Relaxed structures: Ba2SnPbO6

Films of Ba2SnPbO6 with (100) faces were cut to different thicknesses. Each has the bulk's composition, and bare surfaces. The in-plane lattice was held at the bulk's, and all atoms relaxed.

Ba2SnPbO6 (I4/m), relaxed in r2SCAN:
{"group": "I4/m", "cell": {"a": 5.931, "c": 8.484}, "sites": [["Ba", "4d", 0, 0.5, 0.25], ["O", "4e", 0, 0, 0.2439], ["O", "8h", 0.2124, 0.2756, 0], ["Pb", "2b", 0, 0, 0.5], ["Sn", "2a", 0, 0, 0]]}

The (100) surface of Ba2SnPbO6 (I4/m), 5.9 Å film, relaxed in r2SCAN:
20
Lattice="5.9315 0 0 0 8.4829 0 0 0 18.4748" pbc="T T F"
O 1.377 0 6.624
O 4.481 4.241 6.742
Ba 5.907 2.148 7.375
Ba 5.907 6.335 7.375
Pb 2.801 0 8.06
Sn 3.127 4.241 8.128
O 3.002 2.172 8.22
O 3.002 6.311 8.22
O 4.879 0 8.5
O 1.138 4.241 8.458
O 1.827 0 10.017
O 4.018 4.241 9.975
Sn 5.77 0 10.347
O 5.895 2.07 10.254
O 5.895 6.413 10.254
Pb 0.165 4.241 10.415
Ba 2.99 2.093 11.099
Ba 2.99 6.39 11.099
O 4.416 0 11.733
O 1.589 4.241 11.85

The (100) surface of Ba2SnPbO6 (I4/m), 5.9 Å film, relaxed in PBEsol:
20
Lattice="5.9017 0 0 0 8.5086 0 0 0 18.4748" pbc="T T F"
O 1.328 0 6.654
O 4.477 4.254 6.748
Ba 5.86 2.154 7.411
Ba 5.86 6.354 7.411
Pb 2.771 0 8.07
Sn 3.116 4.254 8.13
O 3.003 2.175 8.25
O 3.003 6.334 8.25
O 1.119 4.254 8.424
O 4.86 0 8.482
O 3.993 4.254 9.993
O 1.832 0 10.051
O 5.849 2.08 10.225
O 5.849 6.429 10.225
Sn 5.737 0 10.345
Pb 0.18 4.254 10.404
Ba 2.993 2.1 11.064
Ba 2.993 6.409 11.064
O 4.375 0 11.727
O 1.623 4.254 11.821

The (100) surface of Ba2SnPbO6 (I4/m), 8.9 Å film, relaxed in r2SCAN:
30
Lattice="5.9315 0 0 0 8.4829 0 0 0 21.4256" pbc="T T F"
O 1.231 0 6.555
O 4.689 4.241 6.693
Ba 0.016 2.14 7.608
Ba 0.016 6.343 7.608
Pb 2.836 0 7.781
O 2.946 2.194 7.843
O 2.946 6.289 7.843
Sn 3.141 4.241 7.869
O 1.286 4.241 8.784
O 4.683 0 8.877
O 1.654 0 9.595
O 4.156 4.241 9.631
Sn 0 0 10.713
O 0 2.063 10.713
Ba 2.966 2.08 10.713
Pb 0 4.241 10.713
O 0 6.42 10.713
Ba 2.966 6.403 10.713
O 4.277 0 11.83
O 1.775 4.241 11.794
O 1.248 0 12.549
O 4.645 4.241 12.642
Pb 3.096 0 13.645
O 2.985 2.194 13.582
Sn 2.791 4.241 13.556
O 2.985 6.289 13.582
Ba 5.915 2.14 13.818
Ba 5.915 6.343 13.818
O 1.242 4.241 14.733
O 4.701 0 14.87

The (100) surface of Ba2SnPbO6 (I4/m), 8.9 Å film, relaxed in PBEsol:
30
Lattice="5.9017 0 0 0 8.5086 0 0 0 21.4256" pbc="T T F"
O 1.193 0 6.588
O 4.693 4.254 6.72
Ba 0.02 2.145 7.637
Ba 0.02 6.364 7.637
Pb 2.821 0 7.79
O 2.927 2.197 7.867
Sn 3.128 4.254 7.878
O 2.927 6.312 7.867
O 4.698 0 8.848
O 1.252 4.254 8.759
O 1.685 0 9.636
O 4.098 4.254 9.671
Sn 0 0 10.713
O 0 2.071 10.713
Ba 2.951 2.086 10.713
Pb 0 4.254 10.713
O 0 6.438 10.713
Ba 2.951 6.423 10.713
O 4.216 0 11.789
O 1.804 4.254 11.754
O 1.203 0 12.578
O 4.65 4.254 12.667
Sn 2.774 4.254 13.547
Pb 3.081 0 13.636
O 2.975 2.197 13.559
O 2.975 6.312 13.559
Ba 5.882 2.145 13.788
Ba 5.882 6.364 13.788
O 1.209 4.254 14.706
O 4.709 0 14.837

The (100) surface of Ba2SnPbO6 (I4/m), 11.8 Å film, relaxed in r2SCAN:
40
Lattice="5.9315 0 0 0 8.4829 0 0 0 24.3764" pbc="T T F"
O 1.249 0 6.524
O 4.73 4.241 6.699
Ba 0.041 2.138 7.603
Ba 0.041 6.345 7.603
Pb 2.836 0 7.773
O 2.945 2.203 7.843
O 2.945 6.28 7.843
Sn 3.178 4.241 7.876
O 1.319 4.241 8.824
O 4.686 0 8.854
O 1.644 0 9.557
O 4.163 4.241 9.637
Sn 5.898 0 10.667
Ba 2.954 2.1 10.74
O 5.918 2.066 10.659
Pb 0.047 4.241 10.687
Ba 2.954 6.383 10.74
O 5.918 6.417 10.659
O 4.253 0 11.866
O 1.734 4.241 11.993
O 1.232 0 12.383
O 4.644 4.241 12.51
Ba 0.012 2.141 13.637
Ba 0.012 6.342 13.637
Pb 2.919 0 13.689
O 2.98 2.176 13.717
Sn 3 4.241 13.709
O 2.98 6.307 13.717
O 4.734 0 14.739
O 1.322 4.241 14.819
O 4.211 4.241 15.522
O 1.647 0 15.552
Sn 5.719 0 16.5
O 0.021 2.038 16.534
O 0.021 6.444 16.534
Pb 0.13 4.241 16.603
Ba 2.925 2.104 16.774
Ba 2.925 6.379 16.774
O 4.167 0 17.677
O 1.716 4.241 17.852

The (100) surface of Ba2SnPbO6 (I4/m), 11.8 Å film, relaxed in PBEsol:
40
Lattice="5.9017 0 0 0 8.5086 0 0 0 24.3764" pbc="T T F"
O 1.214 0 6.564
O 4.734 4.254 6.739
Ba 0.047 2.142 7.64
Ba 0.047 6.366 7.64
Pb 2.822 0 7.791
O 2.924 2.206 7.884
Sn 3.167 4.254 7.898
O 2.924 6.303 7.884
O 4.707 0 8.825
O 1.282 4.254 8.803
O 1.68 0 9.61
O 4.097 4.254 9.695
Sn 5.865 0 10.669
Ba 2.935 2.106 10.749
O 5.884 2.073 10.651
Pb 0.047 4.254 10.692
Ba 2.935 6.403 10.749
O 5.884 6.436 10.651
O 4.19 0 11.833
O 1.764 4.254 11.963
O 1.187 0 12.413
O 4.662 4.254 12.544
Ba 0.016 2.149 13.628
Ba 0.016 6.36 13.628
Pb 2.904 0 13.685
O 2.968 2.181 13.725
Sn 2.988 4.254 13.707
O 2.968 6.327 13.725
O 4.756 0 14.681
O 1.271 4.254 14.766
O 1.669 0 15.573
O 4.146 4.254 15.552
Sn 5.686 0 16.478
O 0.027 2.049 16.492
O 0.027 6.46 16.492
Pb 0.129 4.254 16.585
Ba 2.904 2.112 16.737
Ba 2.904 6.396 16.737
O 4.119 0 17.638
O 1.737 4.254 17.813
